Relaxed structures from a DFT study of Hf on As's site in As2Se3 (P21/c)

They can include metastable forms and reference structures, such as a clean host or a free molecule. Learned potentials proposed many of the starting structures, and made any amorphous part.

A periodic cell (As47HfSe72, charge -1), relaxed in r2SCAN+rVV10:
120
Lattice="0.1042 9.9959 12.0943 -0.1042 9.9959 -12.0943 -12.9675 9.9959 -0.0064" pbc="T T T"
Se -2.444 12.104 -10.7
Se -6.503 15.88 -10.189
As -11.315 18.004 -9.259
As -3.87 13.145 -9.011
Se -4.415 10.997 -8.003
Se -13.017 20.924 -8.017
Se -12.721 16.989 -7.525
Se -8.442 17.025 -7.488
Se -2.287 13.895 -7.354
Se -6.55 13.823 -7.231
As -1.716 11.774 -6.382
As -5.814 11.763 -6.204
As -10.333 21.791 -6.214
As -2.386 8.467 -5.904
As -11.307 18.202 -5.931
As -7.039 18.273 -5.922
Se -2.091 6.327 -4.879
Se -10.638 16.154 -4.886
Se -6.343 16.234 -4.87
Se -2.054 16.214 -4.878
Se -8.864 12.971 -4.655
Se -0.456 12.834 -4.624
Se -8.965 22.974 -4.557
Se -4.445 13.15 -4.542
Se -3.612 9.686 -4.173
Se -12.77 19.039 -4.157
Se -8.544 19.094 -4.188
Se -4.197 19.143 -4.224
As -0.473 6.913 -3.189
As -9.095 16.964 -3.201
As -4.768 17.031 -3.205
As -0.487 16.99 -3.197
As -4.79 6.83 -3.109
Hf -2.275 11.748 -3.116
As -10.22 11.952 -2.905
As -5.994 12.089 -2.91
As -10.39 21.931 -2.867
As -6.008 22.033 -2.851
Se -2.19 4.096 -1.936
Se -10.798 14.075 -1.919
Se -2.383 14.12 -1.887
Se -11.111 24.003 -1.889
Se -6.535 14.17 -1.837
Se -1.906 7.876 -1.469
Se -6.224 7.952 -1.485
Se -10.519 17.952 -1.477
Se -6.177 18.027 -1.472
Se -1.864 18.044 -1.475
Se -0.475 11.048 -1.342
Se -8.58 11.196 -1.266
Se -4.356 11.242 -1.278
Se -0.018 1.205 -1.209
Se -8.812 21.183 -1.199
Se -4.412 21.235 -1.218
As -12.708 23.083 -0.285
As -3.735 3.311 -0.22
As -12.328 13.265 -0.196
As -8.065 13.249 -0.144
As -3.786 13.339 -0.11
As -8.132 23.234 -0.146
As -4.9 6.723 0.104
As -0.462 6.744 0.142
As -9.092 16.769 0.132
As -4.758 16.82 0.135
As -0.504 16.77 0.133
As -9.125 26.747 0.114
Se -4.197 8.788 1.141
Se -12.757 18.817 1.132
Se -8.516 8.803 1.189
Se -8.46 18.832 1.166
Se -4.124 18.884 1.174
Se -12.771 28.806 1.162
Se -11.172 22.007 1.345
Se -10.923 12.046 1.396
Se -6.686 22.033 1.426
Se -6.664 12.029 1.46
Se -2.403 12.047 1.466
Se -10.671 25.887 1.814
Se -1.983 5.942 1.862
Se -10.599 15.927 1.854
Se -6.257 15.958 1.859
Se -2.029 15.981 1.881
As -2.611 8.074 2.808
As -11.219 18.05 2.832
As -6.874 18.075 2.844
As -6.936 8.016 2.855
As -2.544 18.139 2.858
As -12.336 13.054 3.124
As -12.462 23.022 3.13
As -8.073 13.055 3.192
As -3.787 13.066 3.21
As -8.031 23.024 3.201
Se -8.68 10.934 4.187
Se -4.367 10.938 4.192
Se -0.076 10.92 4.163
Se -8.583 20.893 4.204
Se -3.997 7.07 4.56
Se -12.629 17.038 4.553
Se -8.24 17.072 4.585
Se -3.896 17.28 4.692
Se -10.785 13.854 4.804
Se -10.835 23.764 4.785
Se -6.532 13.834 4.883
Se -2.216 13.837 4.882
As -5.877 11.771 5.921
As -1.548 11.773 5.906
As -10.167 21.722 5.851
As -2.585 8.276 6.156
As -11.214 18.231 6.164
As -6.843 18.257 6.22
Se -10.575 16.182 7.218
Se -6.238 16.189 7.325
Se -4.481 12.996 7.506
Se -0.106 12.976 7.48
Se -12.736 19.091 7.876
Se -8.421 19.078 7.889
As -8.99 16.951 8.893
As -1.494 11.956 9.216
Se -6.478 14.148 10.269
Se -10.412 17.977 10.608

A periodic cell (As47HfSe72, charge -3), relaxed in r2SCAN+rVV10:
120
Lattice="0.1042 9.9959 12.0943 -0.1042 9.9959 -12.0943 -12.9675 9.9959 -0.0064" pbc="T T T"
Se -12.98 18.971 -10.819
Se -2.527 12.043 -10.596
Se -6.46 15.81 -10.318
As -11.392 18.085 -9.23
As -4.058 13.032 -8.9
Se -4.672 10.843 -8.007
Se -0.162 10.921 -7.872
Se -12.765 17.03 -7.499
Se -8.404 17.033 -7.495
Se -6.601 13.864 -7.336
Se -2.442 13.754 -7.24
As -6.373 11.555 -6.395
As -1.807 11.694 -6.19
As -10.336 21.766 -6.16
As -2.753 8.238 -5.922
As -6.96 18.229 -5.935
As -11.372 18.259 -5.905
Se -2.076 6.191 -4.867
Se -10.67 16.208 -4.878
Se -6.262 16.189 -4.869
Se -2.068 16.208 -4.859
Se -8.912 22.948 -4.568
Se -0.476 12.797 -4.546
Se -8.787 13.008 -4.52
Se -4.319 9.076 -4.272
Se -4.205 13.117 -4.291
Se -12.882 19.083 -4.183
Se -8.469 19.084 -4.21
Se -4.142 19.131 -4.236
As -4.865 6.948 -3.2
As -0.488 6.955 -3.209
As -9.083 16.977 -3.217
As -4.696 17.012 -3.209
As -0.546 16.883 -3.114
As -5.798 12.02 -2.882
As -5.911 21.978 -2.896
As -10.234 12.004 -2.818
As -10.308 21.952 -2.825
Hf -2.224 12.605 -2.538
Se -10.904 24.058 -1.853
Se -2.183 4.115 -1.826
Se -10.78 14.124 -1.799
Se -6.42 14.041 -1.715
Se -1.667 14.905 -1.73
Se -6.26 7.957 -1.479
Se -1.865 7.969 -1.479
Se -10.474 18 -1.49
Se -6.143 17.998 -1.493
Se -1.83 18.235 -1.486
Se -4.14 11.029 -1.342
Se -12.963 11.231 -1.177
Se -8.663 11.169 -1.174
Se -0.321 11.263 -1.242
Se -8.672 21.204 -1.207
Se -4.336 21.191 -1.234
As -12.465 23.199 -0.151
As -8.026 23.287 -0.191
As -3.769 3.247 -0.145
As -3.514 13.05 -0.101
As -8.01 13.195 -0.077
As -12.347 13.281 -0.111
As -4.808 6.803 0.094
As -0.445 6.778 0.115
As -9.068 16.79 0.116
As -4.724 16.778 0.111
As -0.514 16.94 0.137
As -9.193 26.74 0.135
Se -12.717 18.83 1.131
Se -8.488 8.776 1.2
Se -4.119 8.846 1.169
Se -8.416 18.823 1.202
Se -4.225 18.841 1.219
Se -10.874 22.042 1.437
Se -6.664 22.139 1.421
Se -6.662 11.949 1.536
Se -10.992 12.056 1.513
Se -2.17 11.939 1.551
Se -1.965 5.929 1.822
Se -10.598 15.912 1.813
Se -6.269 15.864 1.792
Se -2.034 15.999 1.825
Se -10.769 25.963 1.832
As -6.888 7.925 2.816
As -2.549 8.047 2.823
As -11.209 18.012 2.843
As -6.89 17.938 2.871
As -2.639 18.07 2.882
As -8.029 23.413 3.041
As -3.628 12.942 3.202
As -12.43 13.04 3.241
As -8.07 12.976 3.237
As -12.203 23.038 3.191
Se -4.261 10.845 4.236
Se -8.702 10.875 4.24
Se -12.79 20.929 4.227
Se -12.635 17.008 4.534
Se -3.918 7.034 4.56
Se -8.309 16.87 4.55
Se -4.016 16.971 4.583
Se -8.239 20.705 4.557
Se -10.572 23.747 4.838
Se -10.825 13.823 4.872
Se -6.469 13.752 4.876
Se -2.089 13.777 4.869
As -5.785 11.704 5.919
As -1.356 11.751 5.942
As -9.996 21.704 5.979
As -2.47 8.287 6.16
As -6.964 18.173 6.16
As -11.258 18.285 6.17
Se -6.325 16.1 7.277
Se -10.688 16.186 7.255
Se -4.367 12.942 7.471
Se -0.032 13.072 7.534
Se -12.801 19.222 7.705
Se -8.476 19.018 7.866
As -9.084 16.898 8.895
As -1.443 12.023 9.239
Se -6.387 14.111 10.139
Se -10.45 17.989 10.617

A periodic cell (As47HfSe72, charge -2, atomic moments summing to 0.5 μB), relaxed in r2SCAN+rVV10:
120
Lattice="0.1042 9.9959 12.0943 -0.1042 9.9959 -12.0943 -12.9675 9.9959 -0.0064" pbc="T T T"
Se -12.971 18.956 -10.823
Se -2.512 12.052 -10.612
Se -6.426 15.901 -10.287
As -11.391 18.07 -9.225
As -4.013 13.03 -8.923
Se -4.691 10.856 -8.057
Se -0.166 10.917 -7.885
Se -12.77 17.021 -7.498
Se -8.386 17.019 -7.504
Se -6.621 13.87 -7.286
Se -2.438 13.748 -7.238
As -6.376 11.601 -6.451
As -1.804 11.677 -6.202
As -10.355 21.758 -6.163
As -2.74 8.22 -5.919
As -6.952 18.213 -5.917
As -11.374 18.254 -5.906
Se -2.075 6.173 -4.865
Se -10.672 16.203 -4.878
Se -6.262 16.176 -4.852
Se -2.081 16.206 -4.857
Se -8.936 22.938 -4.563
Se -0.493 12.787 -4.55
Se -8.821 13.009 -4.523
Se -4.231 13.088 -4.307
Se -4.289 9.069 -4.245
Se -12.888 19.075 -4.187
Se -8.474 19.076 -4.209
Se -4.152 19.128 -4.224
As -0.491 6.949 -3.206
As -4.849 6.954 -3.205
As -9.086 16.97 -3.214
As -4.693 17.011 -3.195
As -0.556 16.881 -3.116
As -5.826 12.014 -2.877
As -5.943 21.96 -2.882
As -10.263 11.997 -2.817
As -10.342 21.937 -2.837
Hf -2.246 12.596 -2.545
Se -10.923 24.045 -1.861
Se -2.2 4.111 -1.843
Se -10.802 14.122 -1.806
Se -6.44 14.042 -1.727
Se -1.667 14.893 -1.736
Se -6.251 7.955 -1.477
Se -1.878 7.96 -1.476
Se -10.481 17.991 -1.488
Se -6.148 17.992 -1.484
Se -1.843 18.222 -1.48
Se -4.164 11.037 -1.335
Se -0.345 11.255 -1.254
Se -0.015 1.235 -1.163
Se -8.681 11.173 -1.181
Se -8.714 21.178 -1.205
Se -4.365 21.194 -1.214
As -3.765 3.259 -0.158
As -12.507 23.198 -0.171
As -8.1 23.27 -0.214
As -3.532 13.062 -0.105
As -8.029 13.2 -0.084
As -12.358 13.287 -0.111
As -4.797 6.793 0.104
As -0.458 6.771 0.123
As -9.077 16.782 0.12
As -4.731 16.766 0.116
As -0.521 16.929 0.136
As -9.196 26.754 0.136
Se -12.738 18.831 1.125
Se -8.507 8.802 1.192
Se -4.139 8.837 1.171
Se -8.421 18.814 1.202
Se -4.22 18.827 1.219
Se -10.919 22.026 1.436
Se -6.686 22.135 1.41
Se -2.203 11.934 1.55
Se -6.682 11.957 1.533
Se -11.001 12.06 1.507
Se -1.977 5.929 1.835
Se -10.608 15.918 1.821
Se -6.274 15.857 1.799
Se -2.034 15.992 1.829
Se -10.758 25.951 1.831
As -6.905 8.011 2.832
As -2.558 8.047 2.834
As -11.23 18.022 2.839
As -6.89 17.935 2.866
As -2.633 18.065 2.884
As -8.032 23.374 3.024
As -3.659 12.941 3.204
As -12.433 13.043 3.238
As -8.093 12.978 3.232
As -12.257 23.026 3.176
Se -8.724 10.877 4.235
Se -12.83 20.925 4.226
Se -4.281 10.846 4.25
Se -12.656 17.01 4.528
Se -8.295 20.774 4.492
Se -3.933 7.039 4.563
Se -8.323 16.884 4.552
Se -4.015 16.974 4.586
Se -10.615 23.761 4.82
Se -10.833 13.822 4.875
Se -6.493 13.751 4.876
Se -2.119 13.78 4.871
As -5.821 11.705 5.922
As -1.391 11.753 5.944
As -10.048 21.734 5.97
As -2.48 8.29 6.168
As -6.982 18.168 6.157
As -11.295 18.289 6.166
Se -6.31 16.128 7.247
Se -10.712 16.193 7.246
Se -4.419 12.954 7.492
Se -0.052 13.065 7.534
Se -12.828 19.22 7.713
Se -8.484 19.021 7.875
As -9.117 16.912 8.888
As -1.456 12.011 9.237
Se -6.449 14.092 10.159
Se -10.468 17.991 10.622

A periodic cell (As47HfSe72, atomic moments summing to 0.5 μB), relaxed in r2SCAN+rVV10:
120
Lattice="0.1042 9.9959 12.0943 -0.1042 9.9959 -12.0943 -12.9675 9.9959 -0.0064" pbc="T T T"
Se -2.514 12.065 -10.698
Se -6.476 15.895 -10.21
As -11.339 17.988 -9.265
As -3.946 13.101 -9.012
Se -0.143 10.907 -8.027
Se -4.508 10.956 -8.028
Se -12.749 16.974 -7.535
Se -8.446 17.002 -7.511
Se -2.367 13.833 -7.33
Se -6.621 13.801 -7.232
As -1.787 11.71 -6.396
As -5.902 11.737 -6.225
As -10.375 21.741 -6.229
As -2.436 8.393 -5.913
As -11.336 18.181 -5.936
As -7.05 18.238 -5.92
Se -2.093 6.263 -4.882
Se -10.671 16.129 -4.896
Se -6.371 16.194 -4.874
Se -2.08 16.166 -4.875
Se -0.52 12.752 -4.629
Se -8.935 12.948 -4.648
Se -4.508 13.074 -4.559
Se -9.013 22.924 -4.571
Se -3.697 9.558 -4.156
Se -12.802 19.009 -4.158
Se -8.563 19.057 -4.191
Se -4.22 19.09 -4.208
As -0.474 6.876 -3.194
As -9.124 16.928 -3.206
As -0.513 16.934 -3.192
As -4.798 16.977 -3.201
As -4.792 6.856 -3.091
Hf -2.309 11.675 -3.094
As -10.306 11.933 -2.904
As -6.068 12.043 -2.922
As -10.426 21.878 -2.879
As -6.06 21.958 -2.872
Se -2.256 4.069 -1.927
Se -2.441 14.048 -1.925
Se -10.881 14.052 -1.913
Se -6.595 14.124 -1.858
Se -11.162 23.952 -1.917
Se -1.899 7.847 -1.467
Se -6.245 7.912 -1.464
Se -10.541 17.923 -1.477
Se -6.212 17.972 -1.469
Se -1.899 17.978 -1.472
Se -0.508 11.005 -1.334
Se -8.672 11.177 -1.259
Se -4.426 11.184 -1.285
Se -0.101 1.177 -1.209
Se -8.844 21.148 -1.199
Se -4.469 21.194 -1.219
As -12.741 23.054 -0.291
As -3.802 3.27 -0.219
As -12.408 13.233 -0.192
As -8.127 13.227 -0.151
As -8.189 23.211 -0.167
As -3.837 13.271 -0.135
As -4.856 6.724 0.148
As -9.125 16.733 0.137
As -0.526 16.721 0.133
As -4.799 16.763 0.139
As -9.153 26.71 0.122
As -0.47 6.707 0.156
Se -12.785 18.785 1.143
Se -12.789 28.768 1.142
Se -8.535 8.781 1.169
Se -4.188 8.793 1.161
Se -8.491 18.796 1.173
Se -4.154 18.832 1.159
Se -11.204 21.995 1.344
Se -11 12.016 1.402
Se -6.745 22.017 1.42
Se -6.729 12.01 1.456
Se -2.449 12.01 1.456
Se -10.68 25.862 1.83
Se -2.007 5.911 1.871
Se -10.626 15.898 1.87
Se -6.299 15.926 1.876
Se -2.039 15.939 1.886
As -6.956 8.025 2.846
As -2.606 8.043 2.832
As -11.247 18.021 2.845
As -6.894 18.054 2.841
As -2.564 18.1 2.839
As -12.402 13.04 3.126
As -12.519 23 3.126
As -8.134 13.035 3.189
As -3.839 13.036 3.197
As -8.101 23.011 3.19
Se -8.726 10.904 4.165
Se -4.423 10.91 4.177
Se -0.126 10.894 4.154
Se -8.662 20.885 4.176
Se -4.014 7.036 4.561
Se -12.663 17.001 4.56
Se -8.261 17.066 4.606
Se -3.926 17.23 4.665
Se -10.851 13.811 4.815
Se -10.895 23.749 4.779
Se -6.58 13.809 4.877
Se -2.269 13.806 4.869
As -10.233 21.707 5.847
As -5.931 11.744 5.905
As -1.606 11.741 5.894
As -2.606 8.233 6.171
As -11.262 18.208 6.169
As -6.891 18.301 6.215
Se -10.599 16.155 7.21
Se -6.175 16.245 7.254
Se -0.172 12.945 7.476
Se -4.537 12.965 7.504
Se -12.772 19.045 7.894
Se -8.459 19.065 7.911
As -9.028 16.927 8.884
As -1.57 11.934 9.208
Se -6.566 14.074 10.222
Se -10.445 17.927 10.605

A periodic cell (As23HfSe36, charge +1), relaxed in r2SCAN+rVV10:
60
Lattice="0 9.9959 0 0.1042 0 12.0943 12.9675 0 0.0064" pbc="T T T"
As 12.52 6.722 0.214
As 3.811 6.766 0.174
As 8.16 6.776 0.181
Se 0.188 8.816 1.182
Se 4.455 8.828 1.205
Se 8.824 8.834 1.197
Se 1.845 2.106 1.399
Se 6.206 2.102 1.469
Se 10.531 2.073 1.475
Se 2.299 5.938 1.901
Se 10.97 5.944 1.927
Se 6.626 5.959 1.885
As 1.724 8.064 2.892
As 6.04 8.075 2.874
As 10.415 8.1 2.861
As 0.488 3.084 3.159
As 4.835 3.111 3.247
As 9.078 3.103 3.153
Se 8.454 0.947 4.074
Se 12.895 0.924 4.098
Se 4.277 0.962 4.197
Se 0.31 7.009 4.598
Se 4.675 7.052 4.63
Se 9.028 7.107 4.62
Se 2.086 3.832 4.832
Se 10.625 3.767 4.881
Se 6.421 3.858 4.944
As 11.248 1.626 5.744
As 7.067 1.74 5.873
As 2.701 1.777 5.878
As 1.687 8.22 6.221
As 10.577 8.184 6.162
As 6.037 8.323 6.212
Se 2.375 6.168 7.241
Se 10.997 6.129 7.286
Se 6.929 6.365 7.273
Se 12.538 2.634 7.516
Se 4.092 2.947 7.53
Se 8.548 2.942 7.571
Se 4.515 9.077 7.942
Se 9.117 9.332 7.901
Se 0.175 9.012 7.995
As 3.94 6.942 8.919
As 12.596 6.865 8.967
As 8.418 7.187 8.994
Hf 10.817 1.631 9.157
As 2.7 1.902 9.235
As 6.981 2.008 9.225
Se 1.967 3.983 10.178
Se 10.698 4.007 10.153
Se 6.489 4.121 10.226
Se 2.528 7.953 10.632
Se 11.194 7.885 10.679
Se 6.873 8.03 10.662
Se 12.656 1.053 10.841
Se 4.313 1.219 10.917
Se 8.659 1.187 10.869
As 0.412 3.13 11.84
As 4.917 3.299 11.939
As 9.262 3.291 11.951

A periodic cell (As23HfSe36, charge +1), relaxed in r2SCAN+rVV10:
60
Lattice="0 9.9959 0 0.1042 0 12.0943 12.9675 0 0.0064" pbc="T T T"
As 12.517 6.68 0.186
As 3.843 6.754 0.153
As 8.159 6.774 0.16
Se 0.204 8.765 1.145
Se 4.484 8.823 1.175
Se 8.855 8.817 1.18
Se 1.834 2.045 1.4
Se 10.524 2.049 1.471
Se 6.191 2.088 1.465
Se 2.358 5.918 1.893
Se 6.634 5.949 1.869
Se 10.961 5.91 1.9
As 1.741 8.041 2.861
As 6.061 8.075 2.856
As 10.432 8.063 2.852
As 9.064 3.099 3.145
As 0.475 3.045 3.154
As 4.826 3.108 3.243
Se 8.451 0.939 4.062
Se 12.863 0.892 4.092
Se 4.276 0.953 4.192
Se 0.342 6.993 4.576
Se 4.689 7.057 4.611
Se 9.028 7.1 4.612
Se 2.071 3.809 4.81
Se 10.614 3.753 4.865
Se 6.416 3.853 4.926
As 11.218 1.608 5.729
As 7.065 1.738 5.864
As 2.695 1.755 5.867
As 1.728 8.201 6.2
As 10.568 8.203 6.16
As 6.048 8.333 6.193
Se 2.436 6.147 7.215
Se 6.934 6.363 7.241
Se 11.026 6.137 7.255
Se 12.522 2.62 7.49
Se 4.08 2.934 7.522
Se 8.533 2.961 7.561
Se 4.535 9.093 7.931
Se 9.094 9.304 7.865
Se 0.229 8.992 7.957
As 12.633 6.858 8.931
As 3.97 6.953 8.901
As 8.431 7.178 8.963
Hf 10.806 1.761 9.215
As 2.683 1.889 9.223
As 6.967 2.011 9.206
Se 1.973 3.977 10.189
Se 6.466 4.114 10.22
Se 10.692 4.088 10.206
Se 2.54 7.935 10.617
Se 6.901 8.047 10.636
Se 11.233 7.878 10.651
Se 12.653 1.038 10.826
Se 4.303 1.201 10.895
Se 8.635 1.168 10.858
As 0.438 3.098 11.857
As 4.898 3.276 11.93
As 9.235 3.257 11.964

A periodic cell (As47HfSe72, charge +1), relaxed in r2SCAN+rVV10:
120
Lattice="0.1042 9.9959 12.0943 -0.1042 9.9959 -12.0943 -12.9675 9.9959 -0.0064" pbc="T T T"
Se -2.568 12.065 -10.677
Se -6.416 15.914 -10.284
As -11.329 17.978 -9.275
As -4.023 13.075 -8.991
Se -4.637 10.905 -8.08
Se -0.216 10.858 -8.025
Se -12.755 16.964 -7.552
Se -8.408 16.981 -7.545
Se -2.44 13.738 -7.275
Se -6.658 13.795 -7.212
As -1.896 11.577 -6.406
As -6.032 11.672 -6.28
As -10.434 21.712 -6.188
As -2.551 8.218 -5.975
As -11.35 18.192 -5.951
As -7.035 18.227 -5.938
Se -2.063 6.162 -4.866
Se -10.683 16.145 -4.898
Se -6.375 16.189 -4.867
Se -2.051 16.153 -4.865
Se -0.656 12.563 -4.592
Se -4.551 12.913 -4.562
Se -8.944 12.951 -4.597
Se -9.077 22.925 -4.545
Se -4.058 9.225 -4.261
Se -12.836 19.012 -4.201
Se -8.55 19.063 -4.213
Se -4.199 19.09 -4.214
As -0.432 6.89 -3.212
As -4.68 7.109 -3.205
As -9.127 16.945 -3.22
As -4.802 16.99 -3.206
As -0.474 16.975 -3.212
As -10.344 11.941 -2.859
As -6.169 12.009 -2.893
As -6.097 21.98 -2.855
Hf -2.367 12.06 -2.752
As -10.471 21.899 -2.832
Se -2.309 4.09 -1.907
Se -10.913 14.068 -1.888
Se -11.165 24 -1.877
Se -6.631 14.105 -1.849
Se -2.512 14.3 -1.693
Se -1.847 7.908 -1.493
Se -6.167 8.035 -1.491
Se -10.546 17.948 -1.49
Se -6.225 17.98 -1.482
Se -1.869 18.01 -1.491
Se -4.454 11.153 -1.266
Se -0.133 1.201 -1.18
Se -0.514 11.149 -1.213
Se -8.708 11.176 -1.214
Se -8.846 21.206 -1.179
Se -4.515 21.213 -1.195
As -3.846 3.287 -0.193
As -12.442 13.256 -0.159
As -8.2 23.281 -0.163
As -8.18 13.236 -0.114
As -12.642 23.144 -0.147
As -3.94 13.212 -0.016
As -0.458 6.722 0.142
As -4.787 6.767 0.105
As -9.144 16.729 0.112
As -0.482 16.741 0.089
As -4.817 16.761 0.115
As -9.14 26.723 0.099
Se -4.154 18.81 1.15
Se -12.777 28.774 1.14
Se -8.518 8.781 1.168
Se -4.141 8.803 1.181
Se -12.798 18.791 1.159
Se -8.508 18.784 1.164
Se -11.044 12.035 1.439
Se -11.124 22.01 1.42
Se -6.779 22.054 1.423
Se -6.801 12.016 1.508
Se -2.502 12.015 1.521
Se -10.642 15.888 1.849
Se -1.991 15.908 1.825
Se -10.653 25.86 1.811
Se -1.988 5.896 1.858
Se -6.305 15.904 1.853
As -6.919 8.021 2.822
As -2.564 8.016 2.847
As -11.238 18.007 2.838
As -6.913 18.022 2.82
As -2.548 18.04 2.794
As -12.489 13.015 3.171
As -8.185 13.051 3.245
As -12.497 22.989 3.191
As -8.149 23.035 3.193
As -3.897 13.031 3.278
Se -8.779 10.916 4.2
Se -4.485 10.891 4.211
Se -0.128 10.873 4.178
Se -8.68 20.892 4.175
Se -3.998 7.003 4.557
Se -12.649 16.987 4.556
Se -8.28 17.024 4.583
Se -3.933 17.055 4.558
Se -10.894 23.746 4.845
Se -10.956 13.779 4.875
Se -6.613 13.797 4.923
Se -2.268 13.771 4.895
As -1.617 11.704 5.924
As -10.226 21.695 5.891
As -5.97 11.731 5.955
As -11.247 18.215 6.147
As -2.596 8.206 6.166
As -6.901 18.289 6.152
Se -10.585 16.169 7.209
Se -6.126 16.283 7.215
Se -0.195 12.924 7.505
Se -4.554 12.962 7.525
Se -12.746 19.079 7.869
Se -8.426 19.087 7.878
As -9.006 16.96 8.865
As -1.615 11.947 9.243
Se -6.599 14.114 10.196
Se -10.418 17.96 10.587

A periodic cell (As47HfSe72, charge +1), relaxed in r2SCAN+rVV10:
120
Lattice="0.1042 9.9959 12.0943 -0.1042 9.9959 -12.0943 -12.9675 9.9959 -0.0064" pbc="T T T"
Se -2.494 12.066 -10.657
Se -6.427 15.919 -10.257
As -11.338 18.026 -9.251
As -3.951 13.068 -8.973
Se -4.547 10.912 -8.02
Se -0.134 10.906 -7.97
Se -12.752 17.013 -7.528
Se -8.415 17.006 -7.518
Se -2.391 13.768 -7.259
Se -6.594 13.806 -7.202
As -1.782 11.648 -6.332
As -5.964 11.695 -6.25
As -10.322 21.758 -6.192
As -2.651 8.222 -5.956
As -7.022 18.249 -5.928
As -11.368 18.25 -5.926
Se -2.078 6.182 -4.86
Se -10.71 16.202 -4.875
Se -6.361 16.215 -4.853
Se -2.053 16.204 -4.85
Se -0.502 12.776 -4.618
Se -4.463 12.946 -4.566
Se -8.899 12.994 -4.584
Se -8.967 22.975 -4.551
Se -4.177 9.143 -4.25
Se -12.881 19.078 -4.192
Se -8.532 19.097 -4.205
Se -4.202 19.13 -4.208
As -4.779 7.037 -3.199
As -0.48 6.955 -3.204
As -9.134 16.984 -3.21
As -4.796 17.028 -3.193
As -0.475 17.023 -3.194
As -10.3 11.986 -2.851
As -6.029 12.013 -2.893
Hf -2.193 12.216 -2.776
As -10.376 21.957 -2.84
As -6.025 21.992 -2.844
Se -2.263 4.114 -1.873
Se -10.871 14.106 -1.864
Se -11.029 24.059 -1.852
Se -6.53 14.098 -1.844
Se -2.408 14.394 -1.63
Se -6.208 8.02 -1.475
Se -1.897 7.953 -1.478
Se -10.545 17.991 -1.484
Se -6.222 18.014 -1.47
Se -1.868 18.069 -1.476
Se -4.24 11.175 -1.343
Se -0.081 1.222 -1.179
Se -8.672 11.193 -1.221
Se -0.388 11.232 -1.238
Se -8.782 21.21 -1.18
Se -4.44 21.216 -1.189
As -3.79 3.286 -0.162
As -8.091 13.236 -0.126
As -12.4 13.275 -0.145
As -12.527 23.206 -0.133
As -8.141 23.275 -0.139
As -3.839 13.204 -0.018
As -4.812 6.772 0.117
As -0.488 6.757 0.132
As -9.15 16.762 0.116
As -4.818 16.791 0.125
As -0.482 16.805 0.114
As -9.147 26.75 0.114
Se -8.505 8.803 1.181
Se -4.175 8.821 1.177
Se -12.821 18.821 1.155
Se -8.513 18.813 1.175
Se -4.173 18.835 1.182
Se -12.805 28.833 1.183
Se -10.994 12.049 1.446
Se -11.052 22.031 1.44
Se -6.73 22.037 1.447
Se -6.71 11.991 1.47
Se -2.403 12.027 1.522
Se -10.66 15.919 1.841
Se -6.323 15.926 1.844
Se -1.996 15.939 1.835
Se -10.665 25.908 1.831
Se -2.006 5.928 1.857
As -6.918 8.031 2.843
As -2.59 8.048 2.845
As -11.258 18.038 2.833
As -6.936 18.035 2.839
As -2.584 18.048 2.834
As -8.092 13.032 3.209
As -12.4 13.05 3.183
As -12.435 23.029 3.199
As -8.088 23.042 3.21
As -3.825 13.045 3.263
Se -8.681 10.91 4.2
Se -4.404 10.915 4.221
Se -0.07 10.916 4.195
Se -8.642 20.915 4.217
Se -3.991 7.028 4.574
Se -12.658 17.015 4.561
Se -8.328 17.022 4.574
Se -3.986 17.027 4.563
Se -10.814 13.819 4.837
Se -6.534 13.815 4.885
Se -2.217 13.817 4.886
Se -10.842 23.797 4.856
As -1.568 11.757 5.929
As -10.193 21.748 5.915
As -5.906 11.76 5.951
As -11.25 18.243 6.148
As -2.594 8.253 6.173
As -6.939 18.263 6.161
Se -10.618 16.196 7.222
Se -6.242 16.237 7.23
Se -4.503 12.999 7.53
Se -0.158 12.981 7.518
Se -12.743 19.119 7.873
Se -8.448 19.102 7.884
As -9.037 16.983 8.882
As -1.566 11.983 9.252
Se -6.525 14.116 10.232
Se -10.431 17.999 10.613
